Relaxed structures: HfMo5CN5

In HfMo5CN5, every Mo atom was replaced by V, Cr or W. Each began in the structure of HfMo5CN5, and the atoms and the lattice relaxed within its symmetry.

HfV5CN5 (P3m1), relaxed in PBE (VASP):
{"group": "P3m1", "cell": {"a": 2.848, "c": 16.058}, "sites": [["C", "1a", 0, 0, 0.4238], ["Hf", "1b", "1/3", "2/3", 0.1667], ["N", "1a", 0, 0, 0.0695], ["N", "1a", 0, 0, 0.748], ["N", "1c", "2/3", "1/3", 0.263], ["N", "1c", "2/3", "1/3", 0.5868], ["N", "1c", "2/3", "1/3", 0.9094], ["V", "1b", "1/3", "2/3", 0.3418], ["V", "1b", "1/3", "2/3", 0.5045], ["V", "1b", "1/3", "2/3", 0.6665], ["V", "1b", "1/3", "2/3", 0.8288], ["V", "1b", "1/3", "2/3", 0.9914]]}

HfW5CN5 (P3m1), unstable to distortion according to a learned potential, relaxed in PBE (VASP):
{"group": "P3m1", "cell": {"a": 2.896, "c": 17.445}, "sites": [["C", "1a", 0, 0, 0.4199], ["Hf", "1b", "1/3", "2/3", 0.1668], ["N", "1a", 0, 0, 0.0775], ["N", "1a", 0, 0, 0.7494], ["N", "1c", "2/3", "1/3", 0.2552], ["N", "1c", "2/3", "1/3", 0.5853], ["N", "1c", "2/3", "1/3", 0.9135], ["W", "1b", "1/3", "2/3", 0.3372], ["W", "1b", "1/3", "2/3", 0.5], ["W", "1b", "1/3", "2/3", 0.6665], ["W", "1b", "1/3", "2/3", 0.8317], ["W", "1b", "1/3", "2/3", 0.997]]}

HfV5CN5 (P3m1), held on the lattice of HfMo5CN5, spin-polarized, relaxed in PBE (VASP):
{"group": "P3m1", "cell": {"a": 2.903, "c": 17.178}, "sites": [["C", "1a", 0, 0, 0.4248], ["Hf", "1b", "1/3", "2/3", 0.1667], ["N", "1a", 0, 0, 0.0673], ["N", "1a", 0, 0, 0.7486], ["N", "1c", "2/3", "1/3", 0.2645], ["N", "1c", "2/3", "1/3", 0.5887], ["N", "1c", "2/3", "1/3", 0.908], ["V", "1b", "1/3", "2/3", 0.3412], ["V", "1b", "1/3", "2/3", 0.5036], ["V", "1b", "1/3", "2/3", 0.6662], ["V", "1b", "1/3", "2/3", 0.8288], ["V", "1b", "1/3", "2/3", 0.9916]]}
